Crystal record: CdCrSn (P4/nmm)

CdCrSn was built from CaMnSn (P4/nmm) by replacing Ca by Ba, then replacing Ba by Cd, then replacing Mn by Cr.

r2SCAN+rVV10: meta-GGA DFT (our DFT code), gave the structure
HSE06: hybrid DFT (our DFT code), at the r2SCAN+rVV10 geometry
rVV10: plane-wave DFT (our DFT code), relaxed for itself
PBEsol+SOC: plane-wave DFT (VASP), at the r2SCAN+rVV10 geometry

Computing times, on virtual CPUs of a shared AMD EPYC server
Method | k-points | One run
r2SCAN+rVV10 (our DFT code) | 7×7×2 | 61 s on 2 CPUs
rVV10 (our DFT code) | 7×7×2 | 42 s on 1 CPU
PBEsol+SOC (VASP) | 7×7×2 | not given
r2SCAN+rVV10 (our DFT code, second run) | 7×7×2 | 41 s on 4 CPUs
TASK (VASP) | 7×7×2 | not given
HSE06 (our DFT code) | 7×7×2 | 50 s on 12 CPUs
PBEsol+DMFT (w2dynamics) | 10×10×6 | not given
One run is the wall time to compute the 12-atom cell from scratch, at fixed geometry with those k-points, plus any analysis of its bands, orbitals and charges, which differs between methods. DMFT's k-points and times are for primitive cells, which can have fewer atoms, and one run covers its bands and all the iterations of its loop.

r2SCAN+rVV10 tends to overstate a metal's moments. HSE06 tends to make a metal's bands too wide and its moments too large, so a GGA is often nearer to measurement. The density of states is a broadened average over interpolated bands, and can be 20% or more from the value at the Fermi level itself. Bulk CdCrSn was computed with one antiparallel order, which can lower its symmetry. At its relaxed geometry under rVV10, the parallel order ends about 95 meV per magnetic atom higher, and no other order was tried.

The crystal is tetragonal (P4/nmm). Its 12-atom cell in POSCAR format:
CdCrSn
1.0
4.3524 0 0
0 4.3524 0
0 0 13.366
Cd Cr Sn
4 4 4
Direct
0.5 0 0.1483
0 0.5 0.3517
0.5 0 0.6483
0 0.5 0.8517
0 0 0
0.5 0.5 0
0 0 0.5
0.5 0.5 0.5
0.5 0 0.3614
0 0.5 0.1386
0.5 0 0.8614
0 0.5 0.6386

Formation energy (eV/atom): r2SCAN+rVV10 gives 0.089, rVV10 gives 0.275
Volume per atom (Å³): r2SCAN+rVV10 gives 21.10, rVV10 gives 21.48
Bulk modulus (GPa): rVV10 gives 57
Density of states within 0.4 eV of E_F (states/eV per atom): r2SCAN+rVV10 gives 0.49, HSE06 gives 0.37, rVV10 gives 0.67, PBEsol+SOC gives 0.64

It has no band gap in r2SCAN+rVV10. It has none in HSE06 either. Dynamical mean-field theory (PBEsol+DMFT in w2dynamics; U = 4.5 eV and J = 0.7 eV on Cr d) describes the paramagnet at 600 K. Such results depend on U and J. The paramagnet is a bad metal, in which d electrons of Cr scatter too strongly to form quasiparticles, so it has no mass enhancement. It has unscreened d moments of up to 4.0 μB.

At 0 K, r2SCAN+rVV10 finds no imaginary vibration at the zone centre. In r2SCAN+rVV10 it is unstable against its elements.